Relaxed structures: MoSiC2

In MoSiC2, one Si atom in 8 (site 2 of 2) was replaced by Ga or Sb. All runs used one cell of 32 atoms, in which the atoms and the lattice relaxed.

Ga substituting for Si (site 2 of 2) in MoSiC2 (P3m1), 1 in 8, relaxed in PBEsol (Quantum ESPRESSO):
{"group": "P3m1", "cell": {"a": 6.246, "c": 10.918}, "sites": [["C", "1a", 0, 0, 0.5133], ["C", "1a", 0, 0, 0.9907], ["C", "1b", "1/3", "2/3", 0.7752], ["C", "1c", "2/3", "1/3", 0.2315], ["C", "3d", 0.1759, 0.3518, 0.2377], ["C", "3d", 0.3424, 0.1712, 0.7711], ["C", "3d", 0.5, 0, 0.002], ["C", "3d", 0.5008, 0.0016, 0.5054], ["Ga", "1a", 0, 0, 0.1825], ["Mo", "1a", 0, 0, 0.6936], ["Mo", "1c", "2/3", "1/3", 0.4228], ["Mo", "3d", 0.0054, 0.5027, 0.6864], ["Mo", "3d", 0.1654, 0.3308, 0.4234], ["Si", "1b", "1/3", "2/3", 0.9483], ["Si", "3d", 0.0002, 0.5001, 0.1784], ["Si", "3d", 0.3353, 0.1676, 0.9457]]}

Sb substituting for Si (site 2 of 2) in MoSiC2 (P3m1), 1 in 8, relaxed in PBEsol (Quantum ESPRESSO):
{"group": "P3m1", "cell": {"a": 6.242, "c": 11.096}, "sites": [["C", "1a", 0, 0, 0.5202], ["C", "1a", 0, 0, 0.9801], ["C", "1b", "1/3", "2/3", 0.7788], ["C", "1c", "2/3", "1/3", 0.2307], ["C", "3d", 0.1797, 0.3594, 0.2383], ["C", "3d", 0.3474, 0.1737, 0.7706], ["C", "3d", 0.5003, 0.0005, 0.0023], ["C", "3d", 0.5027, 0.0053, 0.508], ["Mo", "1a", 0, 0, 0.6955], ["Mo", "1c", "2/3", "1/3", 0.423], ["Mo", "3d", 0.0101, 0.505, 0.6859], ["Mo", "3d", 0.1644, 0.3287, 0.4295], ["Sb", "1a", 0, 0, 0.1765], ["Si", "1b", "1/3", "2/3", 0.948], ["Si", "3d", 0.341, 0.1705, 0.9403], ["Si", "3d", 0.5012, 0.0023, 0.1768]]}
